Computed properties of Y4BSeS2 (Cmmm)

Y4BSeS2 was derived from Y4BSe3 (Cmmm) by replacing 66.7% of the Se by S in an ordered pattern.

Method
r2SCAN: meta-GGA DFT, gave the structure
HSE06: hybrid DFT, relaxed for itself
PBEsol: plane-wave DFT, relaxed for itself

Computing times, on virtual CPUs of a shared Intel Xeon server
Method | k-points | One run
r2SCAN | 5×5×9 | 3.7 min on 1 CPU
PBEsol | 5×5×9 | 97 s on 1 CPU
r2SCAN+SOC | 5×5×9 | 2.6 min on 2 CPUs
HSE06 | 4×4×7 | 3.2 min on 2 CPUs
HSEsol | 4×4×7 | 2.9 min on 2 CPUs
One run is the wall time to compute the 8-atom cell from scratch, at fixed geometry with those k-points, plus any analysis of its bands, orbitals and charges, which differs between methods.

The formation energy's elemental references include the S8 molecule. HSE06 tends to make a metal's bands too wide and its moments too large, so a GGA is often nearer to measurement. The density of states is a broadened average over interpolated bands, and can be 20% or more from the value at the Fermi level itself.

Structure
The crystal is orthorhombic (Cmmm). Its primitive cell in POSCAR format:
Y4BSeS2
1.0
3.986 -5.5626 0
3.986 5.5626 0
0 0 3.8984
B Se S Y
1 1 2 4
Direct
0.5 0.5 0.5
0 0 0.5
0 0.5 0
0.5 0 0
0.2786 0.2786 0
0.7214 0.7214 0
0.7318 0.2682 0.5
0.2682 0.7318 0.5

Stability
At 0 K, PBEsol finds no imaginary vibration at the zone centre. Its r2SCAN energy of mixing from Y4BSe3 and Y4BS3 in the Cmmm structure is −21 meV/atom.

Properties
Property | Method and value
Formation energy (eV/atom) | r2SCAN gives −1.874, HSE06 gives −1.812, PBEsol gives −1.691
Volume per atom (Å³) | r2SCAN gives 21.61, HSE06 gives 21.42, PBEsol gives 20.73
Bulk modulus (GPa) | r2SCAN gives 88, HSE06 gives 88, PBEsol gives 91
Density of states within 0.4 eV of E_F (states/eV per atom) | r2SCAN gives 0.26, HSE06 gives 0.22, PBEsol gives 0.30
Shear modulus (GPa) | r2SCAN gives 62, HSE06 gives 63, PBEsol gives 61
Debye temperature from elasticity (K) | r2SCAN gives 420, HSE06 gives 423, PBEsol gives 415

It has no band gap in r2SCAN, and the states at the Fermi level are mainly Y d. It has none in HSE06 or HSEsol either.